Relaxed structures: Si3C2

Hydrostatic pressure was applied to Si3C2. The atoms and the lattice relaxed at each pressure.

Si3C2 (Imm2), unstable to distortion according to a learned potential, relaxed in PBE (VASP):
{"group": "Imm2", "cell": {"a": 2.854, "b": 2.885, "c": 29.799}, "sites": [["C", "2a", 0, 0, 0.3376], ["C", "2b", 0, 0.5, 0.3086], ["C", "2b", 0, 0.5, 0.7312], ["C", "2b", 0, 0.5, 0.8671], ["Si", "2a", 0, 0, 0.1923], ["Si", "2a", 0, 0, 0.5396], ["Si", "2a", 0, 0, 0.7691], ["Si", "2a", 0, 0, 0.9066], ["Si", "2b", 0, 0.5, 0.1271], ["Si", "2b", 0, 0.5, 0.4708]]}

Si3C2 (Imm2), at 5 GPa, relaxed in PBE (VASP):
{"group": "Imm2", "cell": {"a": 2.815, "b": 2.845, "c": 29.269}, "sites": [["C", "2a", 0, 0, 0.3084], ["C", "2a", 0, 0, 0.7295], ["C", "2a", 0, 0, 0.8674], ["C", "2b", 0, 0.5, 0.3377], ["Si", "2a", 0, 0, 0.124], ["Si", "2a", 0, 0, 0.4732], ["Si", "2b", 0, 0.5, 0.1901], ["Si", "2b", 0, 0.5, 0.544], ["Si", "2b", 0, 0.5, 0.7681], ["Si", "2b", 0, 0.5, 0.9077]]}

Si3C2 (Imm2), at 10 GPa, relaxed in PBE (VASP):
{"group": "Imm2", "cell": {"a": 2.782, "b": 2.811, "c": 28.968}, "sites": [["C", "2a", 0, 0, 0.3085], ["C", "2a", 0, 0, 0.7288], ["C", "2a", 0, 0, 0.8676], ["C", "2b", 0, 0.5, 0.3379], ["Si", "2a", 0, 0, 0.1227], ["Si", "2a", 0, 0, 0.4743], ["Si", "2b", 0, 0.5, 0.1889], ["Si", "2b", 0, 0.5, 0.5452], ["Si", "2b", 0, 0.5, 0.7677], ["Si", "2b", 0, 0.5, 0.9085]]}

Si3C2 (Imm2), at 15 GPa, relaxed in PBE (VASP):
{"group": "Imm2", "cell": {"a": 2.754, "b": 2.781, "c": 28.719}, "sites": [["C", "2a", 0, 0, 0.3086], ["C", "2a", 0, 0, 0.7281], ["C", "2a", 0, 0, 0.8678], ["C", "2b", 0, 0.5, 0.3381], ["Si", "2a", 0, 0, 0.1217], ["Si", "2a", 0, 0, 0.4752], ["Si", "2b", 0, 0.5, 0.188], ["Si", "2b", 0, 0.5, 0.5459], ["Si", "2b", 0, 0.5, 0.7675], ["Si", "2b", 0, 0.5, 0.9091]]}

Si3C2 (Imm2), at 20 GPa, relaxed in PBE (VASP):
{"group": "Imm2", "cell": {"a": 2.73, "b": 2.75, "c": 28.493}, "sites": [["C", "2a", 0, 0, 0.3382], ["C", "2b", 0, 0.5, 0.3087], ["C", "2b", 0, 0.5, 0.7275], ["C", "2b", 0, 0.5, 0.868], ["Si", "2a", 0, 0, 0.1872], ["Si", "2a", 0, 0, 0.5467], ["Si", "2a", 0, 0, 0.7672], ["Si", "2a", 0, 0, 0.9097], ["Si", "2b", 0, 0.5, 0.1208], ["Si", "2b", 0, 0.5, 0.476]]}
